Relaxed structures: IrCoGeSi

Films of IrCoGeSi with (100) faces were cut to different thicknesses. Each has the bulk's composition, and bare surfaces. Indices refer to the conventional cell of the ordered crystal (P21). The in-plane lattice was held at the bulk's, and all atoms relaxed.

IrCoGeSi (P21), relaxed in PBE (GPAW):
{"group": "P2_1", "cell": {"a": 4.643, "b": 4.767, "c": 4.793, "beta": 91.25}, "sites": [["Co", "2a", 0.109, 0.1372, 0.1294], ["Ge", "2a", 0.3963, 0.8374, 0.8502], ["Ir", "2a", 0.3715, 0.3632, 0.6302], ["Si", "2a", 0.0934, 0.6621, 0.3183]]}

The (100) surface of IrCoGeSi (P21), 4.6 Å film, relaxed in PBE (GPAW):
8
Lattice="4.7928 0 0 0 4.7676 0 0 0 16.6771" pbc="T T F"
Ge 3.653 1.749 6.597
Ir 3.03 4.103 7.104
Si 1.184 0.697 7.474
Co 0.67 2.986 7.663
Co 4.331 0.602 9.014
Si 3.816 3.081 9.203
Ir 1.97 1.719 9.573
Ge 1.348 4.133 10.08

The (100) surface of IrCoGeSi (P21), 9.3 Å film, relaxed in PBE (GPAW):
16
Lattice="4.7928 0 0 0 4.7676 0 0 0 21.3145" pbc="T T F"
Ge 4.008 1.801 6.411
Ir 3.188 4.213 6.845
Si 1.51 0.767 7.723
Co 0.78 2.984 7.886
Si 3.41 3.067 8.811
Co 4.361 0.675 8.897
Ir 1.895 1.632 10.051
Ge 0.897 3.931 10.149
Ge 4.207 1.548 11.165
Ir 3.209 4.015 11.264
Co 0.743 3.059 12.417
Si 1.694 0.683 12.503
Co 4.324 0.6 13.429
Si 3.594 3.15 13.591
Ir 1.916 1.83 14.47
Ge 1.096 4.185 14.903

The (100) surface of IrCoGeSi (P21), 13.9 Å film, relaxed in PBE (GPAW):
24
Lattice="4.7928 0 0 0 4.7676 0 0 0 25.9518" pbc="T T F"
Ge 3.996 1.823 6.406
Ir 3.178 4.239 6.824
Si 1.495 0.779 7.727
Co 0.757 3.005 7.877
Si 3.4 3.099 8.795
Co 4.35 0.659 8.914
Ir 1.908 1.659 10.036
Ge 0.898 3.942 10.166
Ge 4.239 1.577 11.153
Ir 3.199 4.065 11.249
Si 1.726 0.74 12.53
Co 0.819 3.02 12.481
Si 3.482 3.123 13.422
Co 4.388 0.636 13.471
Ir 2.009 1.681 14.703
Ge 0.969 3.961 14.799
Ge 4.31 1.558 15.786
Ir 3.3 4.043 15.915
Co 0.858 3.043 17.038
Si 1.808 0.715 17.157
Co 4.451 0.621 18.075
Si 3.713 3.163 18.225
Ir 2.03 1.856 19.128
Ge 1.212 4.207 19.546
